Relaxed structures: Zr3MnAl3Si2

One point defect at a time was put into Zr3MnAl3Si2: Mn-on-Si antisite; Zr-on-Si antisite; Zr vacancy. The perfect cell has 27 atoms. Its lattice was held, and the atoms relaxed.

A neutral Mn-on-Si antisite in Zr3MnAl3Si2 (P-62m), 27-atom cell, relaxed in r2SCAN:
{"group": "R3", "cell": {"a": 11.403, "c": 11.962}, "sites": [["Al", "9b", 0.0754, 0.255, 0.8332], ["Al", "9b", 0.0762, 0.2504, 0.4984], ["Al", "9b", 0.077, 0.255, 0.1687], ["Mn", "3a", 0, 0, 0.4987], ["Mn", "9b", 0.007, 0.3373, 0.667], ["Si", "3a", 0, 0, 0.1687], ["Si", "3a", 0, 0, 0.8318], ["Si", "9b", 0.0016, 0.6635, 0.4998], ["Zr", "9b", 0.1912, 0.1337, 0.6589], ["Zr", "9b", 0.1928, 0.1328, 0.341], ["Zr", "9b", 0.1967, 0.1359, 0.0001]]}

A neutral Mn-on-Si antisite in Zr3MnAl3Si2 (P-62m), 27-atom cell, relaxed in PBEsol:
{"group": "R3", "cell": {"a": 11.356, "c": 11.844}, "sites": [["Al", "9b", 0.0758, 0.2544, 0.8331], ["Al", "9b", 0.0765, 0.25, 0.4983], ["Al", "9b", 0.0774, 0.2544, 0.1689], ["Mn", "3a", 0, 0, 0.4991], ["Mn", "9b", 0.0062, 0.337, 0.667], ["Si", "3a", 0, 0, 0.1691], ["Si", "3a", 0, 0, 0.8314], ["Si", "9b", 0.002, 0.6636, 0.4997], ["Zr", "9b", 0.1914, 0.1343, 0.6591], ["Zr", "9b", 0.1928, 0.1332, 0.3407], ["Zr", "9b", 0.1963, 0.1357, 0]]}

A neutral Mn-on-Si antisite in Zr3MnAl3Si2 (P-62m), 27-atom cell, relaxed in r2SCAN+rVV10:
{"group": "R3", "cell": {"a": 11.381, "c": 11.939}, "sites": [["Al", "9b", 0.0755, 0.2549, 0.4998], ["Al", "9b", 0.0762, 0.2505, 0.1651], ["Al", "9b", 0.0771, 0.255, 0.8354], ["Mn", "3a", 0, 0, 0.1654], ["Mn", "9b", 0.0068, 0.3373, 0.3337], ["Si", "3a", 0, 0, 0.4984], ["Si", "3a", 0, 0, 0.8354], ["Si", "9b", 0.0016, 0.6636, 0.1664], ["Zr", "9b", 0.1913, 0.134, 0.3257], ["Zr", "9b", 0.1927, 0.133, 0.0075], ["Zr", "9b", 0.1965, 0.1361, 0.6667]]}

A neutral Zr-on-Si antisite in Zr3MnAl3Si2 (P-62m), 27-atom cell, relaxed in r2SCAN:
{"group": "R3", "cell": {"a": 11.403, "c": 11.962}, "sites": [["Al", "9b", 0.0669, 0.4836, 0.1738], ["Al", "9b", 0.0758, 0.489, 0.836], ["Al", "9b", 0.078, 0.4899, 0.4999], ["Mn", "9b", 0.008, 0.3363, 0.0033], ["Si", "3a", 0, 0, 0.1737], ["Si", "3a", 0, 0, 0.8334], ["Si", "9b", 0.0065, 0.6701, 0.4985], ["Zr", "3a", 0, 0, 0.4781], ["Zr", "9b", 0.1819, 0.7252, 0.9919], ["Zr", "9b", 0.194, 0.1331, 0.0047], ["Zr", "9b", 0.1942, 0.1326, 0.6635]]}

A neutral Zr-on-Si antisite in Zr3MnAl3Si2 (P-62m), 27-atom cell, relaxed in PBEsol:
{"group": "R3", "cell": {"a": 11.356, "c": 11.844}, "sites": [["Al", "9b", 0.0672, 0.4841, 0.1727], ["Al", "9b", 0.0769, 0.4897, 0.8362], ["Al", "9b", 0.0787, 0.2546, 0.8327], ["Mn", "9b", 0.0067, 0.3344, 0.0028], ["Si", "3a", 0, 0, 0.1738], ["Si", "3a", 0, 0, 0.8326], ["Si", "9b", 0.0059, 0.6692, 0.4987], ["Zr", "3a", 0, 0, 0.4809], ["Zr", "9b", 0.1832, 0.7255, 0.9935], ["Zr", "9b", 0.1934, 0.1343, 0.0041], ["Zr", "9b", 0.1942, 0.1341, 0.6635]]}

A neutral Zr-on-Si antisite in Zr3MnAl3Si2 (P-62m), 27-atom cell, relaxed in r2SCAN+rVV10:
{"group": "R3", "cell": {"a": 11.381, "c": 11.939}, "sites": [["Al", "9b", 0.0669, 0.4837, 0.8404], ["Al", "9b", 0.0759, 0.4892, 0.5026], ["Al", "9b", 0.0781, 0.49, 0.1665], ["Mn", "9b", 0.0079, 0.3363, 0.6699], ["Si", "3a", 0, 0, 0.5001], ["Si", "3a", 0, 0, 0.8403], ["Si", "9b", 0.0064, 0.6701, 0.1652], ["Zr", "3a", 0, 0, 0.1449], ["Zr", "9b", 0.1819, 0.7248, 0.6588], ["Zr", "9b", 0.1939, 0.1334, 0.6713], ["Zr", "9b", 0.194, 0.1329, 0.3303]]}

A neutral Zr vacancy in Zr3MnAl3Si2 (P-62m), 27-atom cell, spin-polarized, relaxed in r2SCAN:
26
Lattice="3.2919 5.7017 -3.9875 3.2919 -5.7017 -3.9875 -6.5838 0 -3.9875" pbc="T T T"
Al -0.795 -1.362 -9.979
Al 1.577 0.008 -9.979
Al -0.794 1.375 -10.014
Zr -1.944 -3.331 -7.974
Zr 1.374 -2.38 -8.015
Zr -2.78 -0.033 -7.982
Mn 0.006 -0.01 -7.967
Zr 3.856 0.018 -7.974
Zr 1.419 2.391 -7.982
Mn -3.263 5.651 -8.001
Zr -1.899 3.29 -7.922
Si 0.01 -3.783 -5.968
Si -3.33 -1.913 -6.01
Si 3.271 -1.9 -5.968
Al -0.829 -1.365 -5.994
Al 1.596 0.036 -5.994
Al -0.774 1.341 -5.972
Si -3.299 1.895 -5.963
Si 3.322 1.927 -6.01
Si 0.009 3.804 -5.963
Zr -2.738 -0.016 -3.98
Mn 0.015 -0.025 -3.978
Zr 1.383 2.363 -3.98
Al -0.81 -1.369 -1.976
Al 1.59 0.017 -1.976
Al -0.796 1.379 -1.959

A neutral Zr vacancy in Zr3MnAl3Si2 (P-62m), 27-atom cell, spin-polarized, relaxed in PBEsol:
26
Lattice="3.2783 5.6782 -3.9481 3.2783 -5.6782 -3.9481 -6.5566 0 -3.9481" pbc="T T T"
Al -0.773 -1.334 -9.873
Al 1.542 0.003 -9.873
Al -0.775 1.342 -9.891
Zr -1.957 -3.383 -7.888
Zr 1.337 -2.316 -7.923
Zr -2.692 -0.019 -7.91
Mn 0.016 -0.028 -7.889
Zr 3.908 0.003 -7.888
Zr 1.363 2.322 -7.91
Zr -1.931 3.344 -7.863
Mn -3.251 5.631 -7.906
Si -3.303 -1.904 -5.951
Al -0.769 1.333 -5.952
Si 3.3 1.908 -5.951
Si 0.013 -3.77 -5.896
Si 3.259 -1.896 -5.896
Al -0.787 -1.344 -5.905
Al 1.557 0.009 -5.905
Si -3.287 1.887 -5.916
Si 0.009 3.79 -5.916
Mn -0.048 0.084 -3.951
Zr -2.673 -0.007 -3.944
Zr 1.343 2.311 -3.944
Al -0.76 -1.343 -1.994
Al 1.544 -0.013 -1.994
Al -0.789 1.366 -1.919

A neutral Zr vacancy in Zr3MnAl3Si2 (P-62m), 27-atom cell, spin-polarized, relaxed in r2SCAN+rVV10:
26
Lattice="3.2855 5.6906 -3.9796 3.2855 -5.6906 -3.9796 -6.571 0 -3.9796" pbc="T T T"
Al -0.794 -1.36 -9.959
Al 1.575 0.008 -9.959
Al -0.792 1.372 -9.998
Zr -1.938 -3.324 -7.958
Zr 1.371 -2.375 -7.998
Zr -2.775 -0.031 -7.968
Mn 0.004 -0.007 -7.953
Zr 3.848 0.017 -7.958
Zr 1.414 2.388 -7.968
Mn -3.254 5.636 -7.985
Zr -1.894 3.281 -7.908
Si 0.012 -3.773 -5.954
Si -3.325 -1.909 -6.001
Si 3.261 -1.897 -5.954
Al -0.828 -1.361 -5.983
Al 1.592 0.036 -5.983
Al -0.773 1.339 -5.958
Si -3.292 1.89 -5.951
Si 3.316 1.925 -6.001
Si 0.009 3.796 -5.951
Zr -2.734 -0.016 -3.971
Mn 0.017 -0.029 -3.968
Zr 1.381 2.36 -3.971
Al -0.807 -1.367 -1.972
Al 1.588 0.016 -1.972
Al -0.795 1.376 -1.952
